Relaxed structures: Cd3Zn2SeTe4

In Cd3Zn2SeTe4, every Zn atom was replaced by Be, Mg, Mn or Hg. Each began in the structure of Cd3Zn2SeTe4, and the atoms and the lattice relaxed within its symmetry.

Cd3Zn2SeTe4 (I-4m2), relaxed in r2SCAN (our DFT code):
{"group": "I-4m2", "cell": {"a": 4.441, "c": 31.568}, "sites": [["Cd", "2b", 0, 0, 0.5], ["Cd", "4e", 0, 0, 0.1095], ["Se", "2c", 0, 0.5, 0.25], ["Te", "4f", 0, 0.5, 0.0547], ["Te", "4f", 0, 0.5, 0.6642], ["Zn", "4e", 0, 0, 0.2896]]}

Cd3Zn2SeTe4 (I-4m2), relaxed in SG4 (VASP):
{"group": "I-4m2", "cell": {"a": 4.41, "c": 31.178}, "sites": [["Cd", "2b", 0, 0, 0.5], ["Cd", "4e", 0, 0, 0.1095], ["Se", "2c", 0, 0.5, 0.25], ["Te", "4f", 0, 0.5, 0.0548], ["Te", "4f", 0, 0.5, 0.6644], ["Zn", "4e", 0, 0, 0.2895]]}

Cd3Zn2SeTe4 (I-4m2), relaxed in r2SCAN+rVV10 (our DFT code):
{"group": "I-4m2", "cell": {"a": 4.416, "c": 31.38}, "sites": [["Cd", "2b", 0, 0, 0.5], ["Cd", "4e", 0, 0, 0.1096], ["Se", "2c", 0, 0.5, 0.25], ["Te", "4f", 0, 0.5, 0.0548], ["Te", "4f", 0, 0.5, 0.6644], ["Zn", "4e", 0, 0, 0.2895]]}

Cd3Zn2SeTe4 (I-4m2), relaxed in CAM-B3LYP (our DFT code):
{"group": "I-4m2", "cell": {"a": 4.449, "c": 31.762}, "sites": [["Cd", "2b", 0, 0, 0.5], ["Cd", "4e", 0, 0, 0.1086], ["Se", "2c", 0, 0.5, 0.25], ["Te", "4f", 0, 0.5, 0.0543], ["Te", "4f", 0, 0.5, 0.663], ["Zn", "4e", 0, 0, 0.2906]]}

Cd3Zn2SeTe4 (I-4m2), relaxed in LDA (SIESTA):
{"group": "I-4m2", "cell": {"a": 4.351, "c": 30.665}, "sites": [["Cd", "2b", 0, 0, 0.5], ["Cd", "4e", 0, 0, 0.1094], ["Se", "2c", 0, 0.5, 0.25], ["Te", "4f", 0, 0.5, 0.0548], ["Te", "4f", 0, 0.5, 0.6644], ["Zn", "4e", 0, 0, 0.2893]]}

Cd3Be2SeTe4 (I-4m2), relaxed in PBEsol (our DFT code):
{"group": "I-4m2", "cell": {"a": 4.229, "c": 30.971}, "sites": [["Be", "4e", 0, 0, 0.2857], ["Cd", "2b", 0, 0, 0.5], ["Cd", "4e", 0, 0, 0.1151], ["Se", "2c", 0, 0.5, 0.25], ["Te", "4f", 0, 0.5, 0.0576], ["Te", "4f", 0, 0.5, 0.6731]]}

Cd3Be2SeTe4 (I-4m2), relaxed in r2SCAN+rVV10 (our DFT code):
{"group": "I-4m2", "cell": {"a": 4.238, "c": 31.276}, "sites": [["Be", "4e", 0, 0, 0.2859], ["Cd", "2b", 0, 0, 0.5], ["Cd", "4e", 0, 0, 0.115], ["Se", "2c", 0, 0.5, 0.25], ["Te", "4f", 0, 0.5, 0.0575], ["Te", "4f", 0, 0.5, 0.6728]]}

Cd3Be2SeTe4 (I-4m2), relaxed in CAM-B3LYP (our DFT code):
{"group": "I-4m2", "cell": {"a": 4.265, "c": 31.461}, "sites": [["Be", "4e", 0, 0, 0.2866], ["Cd", "2b", 0, 0, 0.5], ["Cd", "4e", 0, 0, 0.1145], ["Se", "2c", 0, 0.5, 0.25], ["Te", "4f", 0, 0.5, 0.0572], ["Te", "4f", 0, 0.5, 0.672]]}

Cd3Mg2SeTe4 (I-4m2), relaxed in PBEsol (our DFT code):
{"group": "I-4m2", "cell": {"a": 4.537, "c": 31.354}, "sites": [["Cd", "2b", 0, 0, 0.5], ["Cd", "4e", 0, 0, 0.105], ["Mg", "4e", 0, 0, 0.2917], ["Se", "2c", 0, 0.5, 0.25], ["Te", "4f", 0, 0.5, 0.0525], ["Te", "4f", 0, 0.5, 0.6574]]}

Cd3Mg2SeTe4 (I-4m2), relaxed in r2SCAN+rVV10 (our DFT code):
{"group": "I-4m2", "cell": {"a": 4.541, "c": 31.514}, "sites": [["Cd", "2b", 0, 0, 0.5], ["Cd", "4e", 0, 0, 0.1054], ["Mg", "4e", 0, 0, 0.2913], ["Se", "2c", 0, 0.5, 0.25], ["Te", "4f", 0, 0.5, 0.0527], ["Te", "4f", 0, 0.5, 0.6582]]}

Cd3Mg2SeTe4 (I-4m2), relaxed in CAM-B3LYP (our DFT code):
{"group": "I-4m2", "cell": {"a": 4.553, "c": 31.9}, "sites": [["Cd", "2b", 0, 0, 0.5], ["Cd", "4e", 0, 0, 0.1054], ["Mg", "4e", 0, 0, 0.2918], ["Se", "2c", 0, 0.5, 0.25], ["Te", "4f", 0, 0.5, 0.0527], ["Te", "4f", 0, 0.5, 0.6581]]}

Cd3Mn2SeTe4 (I-4m2), spin-polarized, not the ground state, relaxed in PBEsol (our DFT code):
{"group": "I-4m2", "cell": {"a": 4.501, "c": 30.836}, "sites": [["Cd", "2b", 0, 0, 0.5], ["Cd", "4e", 0, 0, 0.1078], ["Mn", "4e", 0, 0, 0.2892], ["Se", "2c", 0, 0.5, 0.25], ["Te", "4f", 0, 0.5, 0.0539], ["Te", "4f", 0, 0.5, 0.6622]]}

Cd3Mn2SeTe4 (I-4m2), spin-polarized, not the ground state, relaxed in r2SCAN+rVV10 (our DFT code):
{"group": "I-4m2", "cell": {"a": 4.525, "c": 31.215}, "sites": [["Cd", "2b", 0, 0, 0.5], ["Cd", "4e", 0, 0, 0.1069], ["Mn", "4e", 0, 0, 0.2901], ["Se", "2c", 0, 0.5, 0.25], ["Te", "4f", 0, 0.5, 0.0535], ["Te", "4f", 0, 0.5, 0.6607]]}

Cd3Mn2SeTe4 (I-4m2), spin-polarized, not the ground state, relaxed in CAM-B3LYP (our DFT code):
{"group": "I-4m2", "cell": {"a": 4.549, "c": 31.908}, "sites": [["Cd", "2b", 0, 0, 0.5], ["Cd", "4e", 0, 0, 0.1055], ["Mn", "4e", 0, 0, 0.2919], ["Se", "2c", 0, 0.5, 0.25], ["Te", "4f", 0, 0.5, 0.0527], ["Te", "4f", 0, 0.5, 0.6584]]}

Cd3Hg2SeTe4 (I-4m2), relaxed in r2SCAN (our DFT code):
{"group": "I-4m2", "cell": {"a": 4.606, "c": 32.171}, "sites": [["Cd", "2b", 0, 0, 0.5], ["Cd", "4e", 0, 0, 0.1028], ["Hg", "4e", 0, 0, 0.2949], ["Se", "2c", 0, 0.5, 0.25], ["Te", "4f", 0, 0.5, 0.0514], ["Te", "4f", 0, 0.5, 0.6539]]}

Cd3Hg2SeTe4 (I-4m2), relaxed in PBEsol (our DFT code):
{"group": "I-4m2", "cell": {"a": 4.563, "c": 31.832}, "sites": [["Cd", "2b", 0, 0, 0.5], ["Cd", "4e", 0, 0, 0.1026], ["Hg", "4e", 0, 0, 0.295], ["Se", "2c", 0, 0.5, 0.25], ["Te", "4f", 0, 0.5, 0.0513], ["Te", "4f", 0, 0.5, 0.6537]]}

Cd3Hg2SeTe4 (I-4m2), relaxed in SG4 (VASP):
{"group": "I-4m2", "cell": {"a": 4.566, "c": 31.875}, "sites": [["Cd", "2b", 0, 0, 0.5], ["Cd", "4e", 0, 0, 0.1027], ["Hg", "4e", 0, 0, 0.2951], ["Se", "2c", 0, 0.5, 0.25], ["Te", "4f", 0, 0.5, 0.0513], ["Te", "4f", 0, 0.5, 0.6537]]}

Cd3Hg2SeTe4 (I-4m2), relaxed in r2SCAN+rVV10 (our DFT code):
{"group": "I-4m2", "cell": {"a": 4.579, "c": 31.922}, "sites": [["Cd", "2b", 0, 0, 0.5], ["Cd", "4e", 0, 0, 0.1029], ["Hg", "4e", 0, 0, 0.2947], ["Se", "2c", 0, 0.5, 0.25], ["Te", "4f", 0, 0.5, 0.0514], ["Te", "4f", 0, 0.5, 0.6541]]}

Cd3Hg2SeTe4 (I-4m2), relaxed in CAM-B3LYP (our DFT code):
{"group": "I-4m2", "cell": {"a": 4.592, "c": 32.446}, "sites": [["Cd", "2b", 0, 0, 0.5], ["Cd", "4e", 0, 0, 0.1026], ["Hg", "4e", 0, 0, 0.2953], ["Se", "2c", 0, 0.5, 0.25], ["Te", "4f", 0, 0.5, 0.0513], ["Te", "4f", 0, 0.5, 0.6538]]}

Cd3Hg2SeTe4 (I-4m2), relaxed in LDA (SIESTA):
{"group": "I-4m2", "cell": {"a": 4.486, "c": 31.34}, "sites": [["Cd", "2b", 0, 0, 0.5], ["Cd", "4e", 0, 0, 0.1027], ["Hg", "4e", 0, 0, 0.2948], ["Se", "2c", 0, 0.5, 0.25], ["Te", "4f", 0, 0.5, 0.0514], ["Te", "4f", 0, 0.5, 0.6543]]}

Cd3Mn2SeTe4 (I-4m2), held on the lattice of Cd3Zn2SeTe4, spin-polarized, relaxed in r2SCAN (our DFT code):
{"group": "I-4m2", "cell": {"a": 4.441, "c": 31.568}, "sites": [["Cd", "2b", 0, 0, 0.5], ["Cd", "4e", 0, 0, 0.1067], ["Mn", "4e", 0, 0, 0.2904], ["Se", "2c", 0, 0.5, 0.25], ["Te", "4f", 0, 0.5, 0.0534], ["Te", "4f", 0, 0.5, 0.6604]]}

Cd3Mn2SeTe4 (I-4m2), held on the lattice of Cd3Zn2SeTe4, spin-polarized, relaxed in PBEsol (our DFT code):
{"group": "I-4m2", "cell": {"a": 4.407, "c": 31.206}, "sites": [["Cd", "2b", 0, 0, 0.5], ["Cd", "4e", 0, 0, 0.1075], ["Mn", "4e", 0, 0, 0.2896], ["Se", "2c", 0, 0.5, 0.25], ["Te", "4f", 0, 0.5, 0.0538], ["Te", "4f", 0, 0.5, 0.6617]]}

Cd3Mn2SeTe4 (I-4m2), held on the lattice of Cd3Zn2SeTe4, spin-polarized, relaxed in r2SCAN+rVV10 (our DFT code):
{"group": "I-4m2", "cell": {"a": 4.416, "c": 31.38}, "sites": [["Cd", "2b", 0, 0, 0.5], ["Cd", "4e", 0, 0, 0.1068], ["Mn", "4e", 0, 0, 0.2903], ["Se", "2c", 0, 0.5, 0.25], ["Te", "4f", 0, 0.5, 0.0534], ["Te", "4f", 0, 0.5, 0.6604]]}

Cd3Mn2SeTe4 (I-4m2), held on the lattice of Cd3Zn2SeTe4, spin-polarized, relaxed in CAM-B3LYP (our DFT code):
{"group": "I-4m2", "cell": {"a": 4.449, "c": 31.764}, "sites": [["Cd", "2b", 0, 0, 0.5], ["Cd", "4e", 0, 0, 0.1055], ["Mn", "4e", 0, 0, 0.2917], ["Se", "2c", 0, 0.5, 0.25], ["Te", "4f", 0, 0.5, 0.0528], ["Te", "4f", 0, 0.5, 0.6585]]}
